Relaxed structures: SnGe2Si2

In SnGe2Si2, one Si atom in 12 (site 3 of 4) was replaced by Al, P or As. All runs used one cell of 30 atoms, in which the atoms and the lattice relaxed.

SnGe2Si2 (Cm), relaxed in PBE:
{"group": "Cm", "cell": {"a": 7.145, "b": 4.13, "c": 16.956, "beta": 98.03}, "sites": [["Ge", "2a", 0.1004, 0.5, 0.8008], ["Ge", "2a", 0.2512, 0, 0.753], ["Ge", "2a", 0.45, 0, 0.3507], ["Ge", "2a", 0.4962, 0.5, 0.9891], ["Si", "2a", 0.148, 0.5, 0.945], ["Si", "2a", 0.2032, 0, 0.609], ["Si", "2a", 0.2983, 0.5, 0.3953], ["Si", "2a", 0.4023, 0, 0.2064], ["Sn", "2a", 0.0499, 0, 0.1493], ["Sn", "2a", 0.3505, 0.5, 0.5515]]}

Al substituting for Si (site 3 of 4) in SnGe2Si2 (Cm), 1 in 12, relaxed in PBE:
30
Lattice="-6.1865 -3.5718 -0.0262 6.1891 -3.5764 0.0131 2.1155 1.2214 16.8221" pbc="T T T"
Ge -2.058 -3.565 0.16
Ge 2.073 -3.576 0.173
Ge -0.001 -0.001 0.162
Si 0.001 -4.77 0.904
Si -2.062 -1.19 0.919
Si 2.059 -1.191 0.917
Ge 0.011 -4.767 3.331
Ge -2.048 -1.182 3.342
Ge 2.067 -1.183 3.344
Ge -4.115 -2.376 4.148
Ge 0.007 -2.391 4.154
Ge 4.122 -2.375 4.168
Si -4.097 -2.365 6.565
Si 0.031 -2.364 6.567
Si 4.157 -2.368 6.581
Sn 0.016 0.009 7.531
Sn -2.038 -3.562 7.551
Sn 2.086 -3.56 7.564
Si -2.029 -3.557 10.196
Si 2.094 -3.555 10.209
Al 0.034 0.019 10.209
Ge 0.027 -4.704 10.896
Ge -2.082 -1.202 10.887
Ge 2.129 -1.201 10.909
Si 0.056 -4.709 13.322
Si -2.021 -1.167 13.317
Si 2.138 -1.173 13.335
Sn -4.087 -2.36 14.272
Sn 4.187 -2.363 14.31
Sn 0.05 -2.341 14.297

P substituting for Si (site 3 of 4) in SnGe2Si2 (Cm), 1 in 12, relaxed in PBE:
30
Lattice="-6.2231 -3.5929 -0.0013 6.2159 -3.5804 0.0007 2.0771 1.1992 16.7033" pbc="T T T"
Ge -2.077 -3.593 0.191
Ge 2.066 -3.583 0.191
Ge 0.002 0.001 0.206
Si -0.004 -4.778 0.92
Si -2.079 -1.2 0.912
Si 2.076 -1.194 0.921
Ge -0.006 -4.776 3.345
Ge -2.079 -1.2 3.342
Ge 2.076 -1.197 3.346
Ge -4.159 -2.401 4.116
Ge -0.001 -2.377 4.118
Ge 4.157 -2.393 4.118
Si -4.147 -2.394 6.54
Si -0.004 -2.391 6.541
Si 4.143 -2.388 6.541
Sn -2.075 -3.59 7.462
Sn 2.069 -3.583 7.462
Sn 0.004 0.002 7.491
Si -2.078 -3.595 10.066
Si 2.064 -3.582 10.066
P 0.007 0.004 10.126
Ge 0.005 -4.747 10.845
Ge -2.109 -1.218 10.839
Ge 2.107 -1.203 10.845
Si 0.001 -4.793 13.262
Si -2.067 -1.193 13.258
Si 2.066 -1.184 13.263
Sn -4.139 -2.389 14.215
Sn 0.001 -2.394 14.202
Sn 4.143 -2.383 14.203

As substituting for Si (site 3 of 4) in SnGe2Si2 (Cm), 1 in 12, relaxed in PBE:
30
Lattice="-6.2372 -3.6011 -0.0006 6.2329 -3.5936 0.0003 2.0804 1.2011 16.7432" pbc="T T T"
Ge -2.081 -3.598 0.199
Ge 2.077 -3.597 0.199
Ge -0.002 -0.001 0.206
Si -0.002 -4.796 0.915
Si -2.082 -1.202 0.918
Si 2.079 -1.198 0.916
Ge -0.004 -4.796 3.343
Ge -2.079 -1.201 3.346
Ge 2.078 -1.199 3.343
Ge -4.161 -2.402 4.116
Ge 0 -2.394 4.116
Ge 4.16 -2.397 4.117
Si -4.147 -2.394 6.541
Si -0.002 -2.411 6.54
Si 4.144 -2.39 6.54
Sn 0.001 0.001 7.435
Sn -2.08 -3.6 7.481
Sn 2.076 -3.595 7.481
Si -2.08 -3.603 10.096
Si 2.072 -3.593 10.096
As 0.002 0.001 10.15
Ge 0.003 -4.69 10.897
Ge -2.175 -1.256 10.893
Ge 2.173 -1.246 10.897
Si 0 -4.795 13.312
Si -2.081 -1.201 13.31
Si 2.081 -1.196 13.313
Sn 0.001 -2.395 14.25
Sn 4.159 -2.395 14.25
Sn -4.156 -2.399 14.256
